Crystal record: HfZrGe2 (P4/mmm)

HfZrGe2 was derived from HfZrC2 (P4/mmm; itself made from HfC by substitution) by replacing C by Ge.

How was it computed?
The geometry is from PBE (VASP, 520 eV cutoff) under symmetry constraints. Values from the machine-learned potential SevenNet-0 follow a separate relaxation.

Computing times, on virtual CPUs of a shared server
Method | k-points | One run
PBE (VASP) | 9×9×6 | 90 s on 1 CPU
LAK (VASP) | 9×9×6 | 2.2 min on 2 CPUs
SevenNet-0 | n/a | under 1 s on 1 CPU
One run is the wall time to compute the 4-atom cell from scratch, at fixed geometry with those k-points, plus any analysis of its bands, orbitals and charges, which differs between methods.

The plasma energy is the unscreened one, from the bands' slopes on the Fermi surface, which was sampled on a fine grid of its own, and not on the k-mesh. It is not the plasmon's energy, which is shifted by transitions between bands. Among metals that have been measured, Drude fits to optical data mostly come within 10% of such values for simple and noble metals. They are up to about 40% lower for transition metals and their compounds, and lower still for strongly correlated ones. The mean over directions is a root mean square. Spin-orbit coupling can matter with Hf: in tests on metals with 5d elements, it lowered the plasma energy by 5% typically and 17% at most. The product ρλ of resistivity and mean free path follows from the Fermi surface alone, which was sampled on a fine grid of its own, and not on the k-mesh. It assumes one mean free path λ for all electrons, and gives neither ρ nor λ by itself. The smaller it is, the less resistivity a thin film's or wire's surfaces add. As a guide to real films it is rough: among metals that have been measured, fits to resistivity against thickness match it for some, and are larger for most, at times tenfold. The mean over directions is a harmonic one. Spin-orbit coupling can matter with Hf: in tests on W and Pt, it raised ρλ by 10 to 25%.

Where are the atoms?
The crystal is tetragonal (P4/mmm). Its primitive cell in POSCAR format:
HfZrGe2
1.0
3.8583 0 0
0 3.8583 0
0 0 5.455
Ge Zr Hf
2 1 1
Direct
0 0 0.5
0.5 0.5 0
0 0 0
0.5 0.5 0.5

What does the calculation predict?
Formation energy (eV/atom): PBE gives −0.671, SevenNet-0 gives −0.669
Volume per atom (Å³): PBE gives 20.30, SevenNet-0 gives 20.45
Drude plasma energy (mean over directions), in eV: PBE gives 2.58
Resistivity times mean free path, ρλ (mean over directions), in 10⁻¹⁶ Ω m²: PBE gives 37.35

It has no band gap in PBE, and the states at the Fermi level are mainly Ge p, Zr d and Hf d.

What is known of its stability?
At 0 K, PBE finds no imaginary vibration at the zone centre.